Relaxed structures: Ca2Cr3O8

Films of Ca2Cr3O8 with (110) faces were cut to different thicknesses. Each has the bulk's composition, and bare surfaces. Indices refer to the conventional cell of the ordered crystal (C2/m). The in-plane lattice was held at the bulk's, and all atoms relaxed.

Ca2Cr3O8 (C2/m), spin-polarized, relaxed in PBEsol:
{"group": "C2/m", "cell": {"a": 10.902, "b": 5.901, "c": 4.943, "beta": 110.3}, "sites": [["Ca", "4i", 0.2265, 0.5, 0.1678], ["Cr", "2a", 0, 0, 0], ["Cr", "4h", 0, 0.2637, 0.5], ["O", "4i", 0.0973, 0, 0.4052], ["O", "4i", 0.1038, 0.5, 0.4618], ["O", "8j", 0.1006, 0.2202, 0.8894]]}

The (110) surface of Ca2Cr3O8 (C2/m), 5.1 Å film, spin-polarized, relaxed in PBEsol:
13
Lattice="4.9426 0 0 -1.8915 5.9028 0 0 0 17.0502" pbc="T T F"
O -0.276 5.302 6.023
O -0.713 2.637 6.958
Cr 0.197 4.149 7.094
Ca 0.069 0.509 7.238
O 1.878 4.335 7.619
O 1.835 1.415 8.42
Cr 3.051 2.953 8.525
O -0.675 4.49 8.63
O 4.225 1.57 9.431
Ca 1.091 5.396 9.812
Cr 0.963 1.757 9.956
O 1.873 3.268 10.092
O 1.436 0.604 11.027

The (110) surface of Ca2Cr3O8 (C2/m), 10.2 Å film, spin-polarized, relaxed in PBEsol:
26
Lattice="4.9426 0 0 -1.8915 5.9028 0 0 0 22.1613" pbc="T T F"
O -0.075 5.328 6.551
O -0.824 2.729 6.809
Ca -0.063 0.609 7.114
Cr 0.383 3.941 7.325
O 2.09 4.445 7.748
O 1.439 2.01 8.052
Cr 3.025 2.931 8.442
O -0.287 3.883 9.018
O 3.982 1.41 9.093
Cr 0.628 2.138 9.832
Ca 1.211 5.432 9.976
O 2.125 3.236 10.104
O 1.154 0.559 10.564
O 0.005 2.397 11.597
O 2.086 5.623 12.057
Ca 3 3.427 12.186
Cr 0.532 0.817 12.329
O 2.121 1.545 13.068
O -0.445 4.976 13.144
Cr 3.077 0.025 13.719
O -0.279 0.946 14.11
O 2.12 4.413 14.414
Cr -1.115 4.917 14.836
Ca 1.223 2.347 15.048
O 1.984 0.227 15.353
O -0.657 3.531 15.611

The (110) surface of Ca2Cr3O8 (C2/m), 15.3 Å film, spin-polarized, relaxed in PBEsol:
39
Lattice="4.9426 0 0 -1.8915 5.9028 0 0 0 27.2725" pbc="T T F"
O -0.082 5.335 6.557
O -0.839 2.742 6.806
Ca -0.065 0.625 7.114
Cr 0.37 3.946 7.331
O 2.079 4.466 7.751
O 1.422 2.044 8.044
Cr 3.01 2.948 8.445
O -0.306 3.904 9.018
O 3.981 1.434 9.088
Cr 0.613 2.155 9.855
Ca 1.207 5.444 9.951
O 2.107 3.242 10.102
O 1.158 0.571 10.54
O -0.005 2.394 11.597
O 2.086 5.654 11.993
Ca 3.012 3.485 12.221
Cr 0.561 0.797 12.317
O 2.139 1.543 13.016
O -0.482 5.036 13.135
Cr 3.051 0.003 13.636
O -0.25 0.873 14.138
O 2.072 4.365 14.257
Cr -1.293 5.111 14.956
Ca 1.199 2.424 15.052
O 2.125 0.254 15.28
O -0.726 3.515 15.676
O 3.053 5.338 16.733
O 2.103 2.667 17.17
Ca 3.004 0.464 17.321
Cr 3.598 3.753 17.417
O 0.23 4.474 18.184
O -0.425 2.005 18.255
Cr 1.2 2.961 18.828
O 2.789 3.864 19.229
O 2.132 1.442 19.522
Cr 3.841 1.962 19.941
Ca -0.667 5.283 20.159
O 0.107 3.166 20.466
O 4.292 0.573 20.716
